Relaxed structures: WMoN2

In WMoN2, one W atom in 8 was replaced by V, Zr or Nb. All runs used one cell of 32 atoms, in which the atoms and the lattice relaxed.

V substituting for W in WMoN2 (Pmm2), 1 in 8, relaxed in PBE:
{"group": "Fmm2", "cell": {"a": 11.423, "b": 11.453, "c": 9.947}, "sites": [["Mo", "8c", 0, 0.1235, 0.0036], ["Mo", "8c", 0, 0.1244, 0.5007], ["Mo", "16e", 0.2499, 0.1248, 0.0018], ["N", "8d", 0.1236, 0, 0.0871], ["N", "8d", 0.1253, 0, 0.5854], ["N", "16e", 0.1239, 0.1244, 0.33], ["N", "16e", 0.1245, 0.2497, 0.0855], ["N", "16e", 0.1257, 0.1248, 0.8311], ["V", "4a", 0, 0, 0.2474], ["W", "4a", 0, 0, 0.7477], ["W", "8b", 0.25, 0.25, 0.2487], ["W", "8c", 0, 0.2488, 0.2486], ["W", "8d", 0.2466, 0, 0.2483]]}

Zr substituting for W in WMoN2 (Pmm2), 1 in 8, relaxed in PBE:
{"group": "Fmm2", "cell": {"a": 11.522, "b": 11.533, "c": 9.998}, "sites": [["Mo", "8c", 0, 0.128, 0.9993], ["Mo", "8c", 0, 0.1287, 0.5075], ["Mo", "16e", 0.2499, 0.1255, 0.0025], ["N", "8d", 0.1247, 0, 0.5845], ["N", "8d", 0.128, 0, 0.0809], ["N", "16e", 0.1262, 0.2492, 0.0866], ["N", "16e", 0.1263, 0.1241, 0.8302], ["N", "16e", 0.1283, 0.1286, 0.3324], ["W", "4a", 0, 0, 0.7468], ["W", "8b", 0.25, 0.25, 0.2486], ["W", "8c", 0, 0.2475, 0.748], ["W", "8d", 0.2495, 0, 0.7461], ["Zr", "4a", 0, 0, 0.2505]]}

Nb substituting for W in WMoN2 (Pmm2), 1 in 8, relaxed in PBE:
{"group": "Fmm2", "cell": {"a": 11.494, "b": 11.497, "c": 9.98}, "sites": [["Mo", "8c", 0, 0.1258, 0.0015], ["Mo", "8c", 0, 0.1268, 0.5039], ["Mo", "16e", 0.2499, 0.1251, 0.0027], ["N", "8d", 0.1248, 0, 0.5851], ["N", "8d", 0.1257, 0, 0.0834], ["N", "16e", 0.1253, 0.2496, 0.0861], ["N", "16e", 0.1256, 0.1246, 0.8305], ["N", "16e", 0.1261, 0.1266, 0.3316], ["Nb", "4a", 0, 0, 0.2491], ["W", "4a", 0, 0, 0.747], ["W", "8b", 0.25, 0.25, 0.2481], ["W", "8c", 0, 0.2494, 0.7479], ["W", "8d", 0.2497, 0, 0.2469]]}
